Relaxed structures: Ta4Ru

In Ta4Ru, every Ru atom was replaced by Ni, Cu or Os. Each began in the structure of Ta4Ru, and the atoms and the lattice relaxed within its symmetry.

Ta4Ru (I4/m), relaxed in PBEsol (our DFT code):
{"group": "I4/m", "cell": {"a": 7.228, "c": 3.197}, "sites": [["Ru", "2a", 0, 0, 0], ["Ta", "8h", 0.0965, 0.7051, 0.5]]}

Ta4Ru (I4/m), relaxed in mBEEF (VASP):
{"group": "I4/m", "cell": {"a": 7.178, "c": 3.188}, "sites": [["Ru", "2a", 0, 0, 0], ["Ta", "8h", 0.0975, 0.7042, 0.5]]}

Ta4Ru (I4/m), relaxed in r2SCAN+rVV10 (our DFT code):
{"group": "I4/m", "cell": {"a": 7.269, "c": 3.193}, "sites": [["Ru", "2a", 0, 0, 0], ["Ta", "8h", 0.0959, 0.7057, 0.5]]}

Ta4Ru (I4/m), relaxed in HSE06 (our DFT code):
{"group": "I4/m", "cell": {"a": 7.316, "c": 3.178}, "sites": [["Ru", "2a", 0, 0, 0], ["Ta", "8h", 0.0945, 0.7068, 0.5]]}

Ta4Ru (I4/m), relaxed in HISS+SOC (our DFT code):
{"group": "I4/m", "cell": {"a": 7.338, "c": 3.152}, "sites": [["Ru", "2a", 0, 0, 0], ["Ta", "8h", 0.0932, 0.7082, 0.5]]}

Ta4Ru (I4/m), relaxed in rev-vdW-DF2 (CP2K):
{"group": "I4/m", "cell": {"a": 7.277, "c": 3.212}, "sites": [["Ru", "2a", 0, 0, 0], ["Ta", "8h", 0.0963, 0.7051, 0.5]]}

Ta4Ni (I4/m), relaxed in r2SCAN+rVV10 (our DFT code):
{"group": "I4/m", "cell": {"a": 7.075, "c": 3.298}, "sites": [["Ni", "2a", 0, 0, 0], ["Ta", "8h", 0.0939, 0.7053, 0.5]]}

Ta4Cu (I4/m), relaxed in PBEsol (our DFT code):
{"group": "I4/m", "cell": {"a": 7.03, "c": 3.373}, "sites": [["Cu", "2a", 0, 0, 0], ["Ta", "8h", 0.0918, 0.7042, 0.5]]}

Ta4Cu (I4/m), relaxed in r2SCAN+rVV10 (our DFT code):
{"group": "I4/m", "cell": {"a": 7.043, "c": 3.393}, "sites": [["Cu", "2a", 0, 0, 0], ["Ta", "8h", 0.0916, 0.7048, 0.5]]}

Ta4Cu (I4/m), relaxed in HISS+SOC (our DFT code):
{"group": "I4/m", "cell": {"a": 7.052, "c": 3.439}, "sites": [["Cu", "2a", 0, 0, 0], ["Ta", "8h", 0.0866, 0.708, 0.5]]}

Ta4Os (I4/m), relaxed in PBEsol (our DFT code):
{"group": "I4/m", "cell": {"a": 7.256, "c": 3.185}, "sites": [["Os", "2a", 0, 0, 0], ["Ta", "8h", 0.0972, 0.705, 0.5]]}

Ta4Os (I4/m), relaxed in mBEEF (VASP):
{"group": "I4/m", "cell": {"a": 7.197, "c": 3.17}, "sites": [["Os", "2a", 0, 0, 0], ["Ta", "8h", 0.0979, 0.7047, 0.5]]}

Ta4Os (I4/m), relaxed in r2SCAN+rVV10 (our DFT code):
{"group": "I4/m", "cell": {"a": 7.295, "c": 3.181}, "sites": [["Os", "2a", 0, 0, 0], ["Ta", "8h", 0.0965, 0.7056, 0.5]]}

Ta4Os (I4/m), relaxed in HSE06 (our DFT code):
{"group": "I4/m", "cell": {"a": 7.337, "c": 3.171}, "sites": [["Os", "2a", 0, 0, 0], ["Ta", "8h", 0.0954, 0.7066, 0.5]]}

Ta4Os (I4/m), relaxed in HISS+SOC (our DFT code):
{"group": "I4/m", "cell": {"a": 7.35, "c": 3.157}, "sites": [["Os", "2a", 0, 0, 0], ["Ta", "8h", 0.0944, 0.7077, 0.5]]}

Ta4Os (I4/m), relaxed in rev-vdW-DF2 (CP2K):
{"group": "I4/m", "cell": {"a": 7.3, "c": 3.199}, "sites": [["Os", "2a", 0, 0, 0], ["Ta", "8h", 0.097, 0.7052, 0.5]]}
